Relaxed structures: Pd6Ge2Si

The amount of Ga in Pd6Ge2Si was varied, by putting it in place of one Ge atom (3-fold site) in cells of 27 and 18 atoms. In each cell the atoms and the lattice relaxed.

Pd6Ge2Si (P-6), relaxed in PBE+rVV10L (VASP):
{"group": "P-6", "cell": {"a": 6.67, "c": 3.503}, "sites": [["Ge", "1c", "1/3", "2/3", 0], ["Ge", "1f", "2/3", "1/3", 0.5], ["Pd", "3j", 0.3985, 0.0614, 0], ["Pd", "3k", 0.0487, 0.7437, 0.5], ["Si", "1a", 0, 0, 0]]}

Pd6Ge2Si (P-6), relaxed in rSCAN (VASP):
{"group": "P-6", "cell": {"a": 6.615, "c": 3.516}, "sites": [["Ge", "1c", "1/3", "2/3", 0], ["Ge", "1f", "2/3", "1/3", 0.5], ["Pd", "3j", 0.4, 0.0624, 0], ["Pd", "3k", 0.0492, 0.7445, 0.5], ["Si", "1a", 0, 0, 0]]}

Ga substituting for Ge (3-fold site) in Pd6Ge2Si (P-6), 16.7% Ga, relaxed in PBEsol (GPAW):
{"group": "R3", "cell": {"a": 11.425, "c": 10.406}, "sites": [["Ga", "3a", 0, 0, 0.3318], ["Ge", "3a", 0, 0, 0.0055], ["Ge", "3a", 0, 0, 0.6605], ["Ge", "9b", 0.0013, 0.3344, 0.5001], ["Pd", "9b", 0.0876, 0.2415, 0.0015], ["Pd", "9b", 0.0879, 0.511, 0.9994], ["Pd", "9b", 0.089, 0.2418, 0.666], ["Pd", "9b", 0.1871, 0.7362, 0.8348], ["Pd", "9b", 0.1895, 0.7355, 0.1644], ["Pd", "9b", 0.1902, 0.735, 0.501], ["Si", "9b", 0.0002, 0.6672, 0.3336]]}

Ga substituting for Ge (3-fold site) in Pd6Ge2Si (P-6), 16.7% Ga, relaxed in PBE+rVV10L (VASP):
{"group": "R3", "cell": {"a": 11.534, "c": 10.527}, "sites": [["Ga", "3a", 0, 0, 0.6662], ["Ge", "3a", 0, 0, 0.3393], ["Ge", "3a", 0, 0, 0.9945], ["Ge", "9b", 0.0012, 0.3344, 0.8332], ["Pd", "9b", 0.0879, 0.5112, 0.3325], ["Pd", "9b", 0.0881, 0.2418, 0.3345], ["Pd", "9b", 0.0895, 0.2422, 0.9993], ["Pd", "9b", 0.1867, 0.7357, 0.168], ["Pd", "9b", 0.1888, 0.735, 0.4977], ["Pd", "9b", 0.1892, 0.7346, 0.8341], ["Si", "9b", 0.0002, 0.6673, 0.6674]]}

Ga substituting for Ge (3-fold site) in Pd6Ge2Si (P-6), 25% Ga, relaxed in PBEsol (GPAW):
{"group": "P-6", "cell": {"a": 6.591, "c": 6.952}, "sites": [["Ga", "1a", 0, 0, 0], ["Ge", "1b", 0, 0, 0.5], ["Ge", "2h", "1/3", "2/3", 0.2493], ["Pd", "3j", 0.0652, 0.3993, 0], ["Pd", "3k", 0.0673, 0.3965, 0.5], ["Pd", "6l", 0.3593, 0.282, 0.2506], ["Si", "1e", "2/3", "1/3", 0], ["Si", "1f", "2/3", "1/3", 0.5]]}

Ga substituting for Ge (3-fold site) in Pd6Ge2Si (P-6), 25% Ga, relaxed in PBE+rVV10L (VASP):
{"group": "P-6", "cell": {"a": 6.658, "c": 7.029}, "sites": [["Ga", "1a", 0, 0, 0], ["Ge", "1b", 0, 0, 0.5], ["Ge", "2h", "1/3", "2/3", 0.2492], ["Pd", "3j", 0.0653, 0.3987, 0], ["Pd", "3k", 0.0674, 0.3963, 0.5], ["Pd", "6l", 0.3628, 0.2829, 0.2504], ["Si", "1e", "2/3", "1/3", 0], ["Si", "1f", "2/3", "1/3", 0.5]]}

Ga substituting for Ge (3-fold site) in Pd6Ge2Si (P-6), 25% Ga, relaxed in rSCAN (VASP):
{"group": "P-6", "cell": {"a": 6.608, "c": 7.045}, "sites": [["Ga", "1a", 0, 0, 0], ["Ge", "1b", 0, 0, 0.5], ["Ge", "2h", "1/3", "2/3", 0.2491], ["Pd", "3j", 0.0665, 0.3992, 0], ["Pd", "3k", 0.0688, 0.3968, 0.5], ["Pd", "6l", 0.3638, 0.2832, 0.2504], ["Si", "1e", "2/3", "1/3", 0], ["Si", "1f", "2/3", "1/3", 0.5]]}
